Relaxed structures: CoAgAl

Films of CoAgAl were cut with (100) or (110) faces. Each has the bulk's composition, and bare surfaces. The in-plane lattice was held at the bulk's, and all atoms relaxed.

CoAgAl (I4mm), relaxed in r2SCAN (VASP):
{"group": "I4mm", "cell": {"a": 2.892, "c": 9.735}, "sites": [["Ag", "2a", 0, 0, 0.0014], ["Al", "2a", 0, 0, 0.3114], ["Co", "2a", 0, 0, 0.6872]]}

The (100) surface of CoAgAl (I4mm), 8.7 Å film, spin-polarized, relaxed in r2SCAN (VASP):
18
Lattice="2.892 0 0 0 9.735 0 0 0 20.2167" pbc="T T F"
Ag 1.446 4.79 6.142
Co 1.446 7.48 6.583
Al 1.446 2.126 6.756
Ag 0 9.679 7.296
Al 0 6.061 8.011
Co 0 3.507 8.07
Co 1.446 7.851 8.882
Al 1.446 2.246 9.517
Ag 1.446 4.933 10.008
Ag 0 0.066 10.208
Al 0 7.114 10.7
Co 0 2.984 11.335
Co 1.446 8.375 12.146
Al 1.446 1.193 12.206
Ag 1.446 4.812 12.921
Al 0 6.994 13.461
Co 0 2.612 13.634
Ag 0 9.658 14.075

The (100) surface of CoAgAl (I4mm), 8.7 Å film, spin-polarized, relaxed in PBEsol (VASP):
18
Lattice="2.8861 0 0 0 9.6443 0 0 0 20.2167" pbc="T T F"
Ag 1.443 4.757 6.153
Al 1.443 2.096 6.728
Co 1.443 7.467 6.713
Ag 0 9.617 7.382
Co 0 3.464 8.047
Al 0 6.005 8.002
Co 1.443 7.787 8.943
Al 1.443 2.168 9.478
Ag 1.443 4.86 9.963
Ag 0 0.038 10.253
Al 0 6.99 10.739
Co 0 2.965 11.274
Al 1.443 1.183 12.214
Co 1.443 8.286 12.17
Ag 1.443 4.795 12.835
Co 0 2.644 13.503
Al 0 6.918 13.489
Ag 0 9.579 14.063

The (110) surface of CoAgAl (I4mm), 8.2 Å film, relaxed in r2SCAN (VASP):
12
Lattice="4.0898 0 0 -2.0449 4.8675 0 0 0 19.1235" pbc="T T F"
Al 2.045 3.043 6.427
Ag 0 4.848 6.449
Co 0 1.838 6.65
Ag 0 0.011 8.537
Co 2.045 1.808 8.502
Al 0 3.055 8.587
Al 2.045 3.055 10.536
Ag 2.045 0.011 10.587
Co 0 1.808 10.621
Co 2.045 1.838 12.474
Al 0 3.043 12.697
Ag 2.045 4.848 12.674
